Rb5CuSbAs (R3m)

This crystal was modelled from Cs5CuSb2 (R-3m) by replacing 50% of the Sb by As in an ordered pattern, then replacing Cs by Rb.

Method
We optimised the atoms and lattice with plane-wave HSE06 in our DFT code, keeping the symmetry. For comparison we relaxed it with r2SCAN (our DFT code) and r2SCAN+D3(BJ)+SOC (our DFT code).

Computing times, on virtual CPUs of a shared AMD EPYC server
Method | k-points | One run
HSE06 (our DFT code) | 3×3×3 | 67 s on 2 CPUs
r2SCAN (our DFT code) | 5×5×5 | 90 s on 1 CPU
r2SCAN+D3(BJ)+SOC (our DFT code) | 5×5×5 | 60 s on 2 CPUs
ωB97X (VASP) | 3×3×3 | not given
One run is the wall time to compute the 8-atom cell from scratch, at fixed geometry with those k-points, plus any analysis of its bands, orbitals and charges, which differs between methods. Semilocal runs correct the energies, forces and stresses of HSE06 (our DFT code) for a coarse k-mesh, and a single run's time leaves them out.

The HSE06 k-mesh is coarse, which can put its gap about 0.05 eV off.

Properties
Property | Method and value
Band gap (eV) | HSE06 gives 1.14, r2SCAN gives 1.00, r2SCAN+D3(BJ)+SOC gives 1.10
Formation energy (eV/atom) | HSE06 gives −0.371, r2SCAN gives −0.444, r2SCAN+D3(BJ)+SOC gives −0.449
Volume per atom (Å³) | HSE06 gives 38.07, r2SCAN gives 37.36, r2SCAN+D3(BJ)+SOC gives 36.20
Harmonic-mean electron mass (m_e) | r2SCAN gives 0.218, r2SCAN+D3(BJ)+SOC gives 0.221
Harmonic-mean hole mass (m_e) | r2SCAN gives 1.30

In HSE06 the gap is indirect. ωB97X typically makes a semiconductor's gap 4.2 eV too wide. The hybrid ωB97X in the program VASP disagrees on the band gap, giving 4.92 eV. LDA in the program Quantum ESPRESSO disagrees on the band gap, giving 0.30 eV. mBJ in the program VASP has no result, as it failed a test of convergence.

Stability
At 0 K, HSE06 finds no imaginary vibration at the zone centre.

Structure
Trigonal, R3m (No. 160, hexagonal axes), with a = 6.109 Å, c = 28.265 Å
Cu 3a (0, 0, 0.4937)
As 3a (0, 0, 0.4119)
Sb 3a (0, 0, 0.5837)
Rb 3a (0, 0, 0.0014), 3a (0, 0, 0.1382), 3a (0, 0, 0.8637), 3a (0, 0, 0.2872), 3a (0, 0, 0.7201)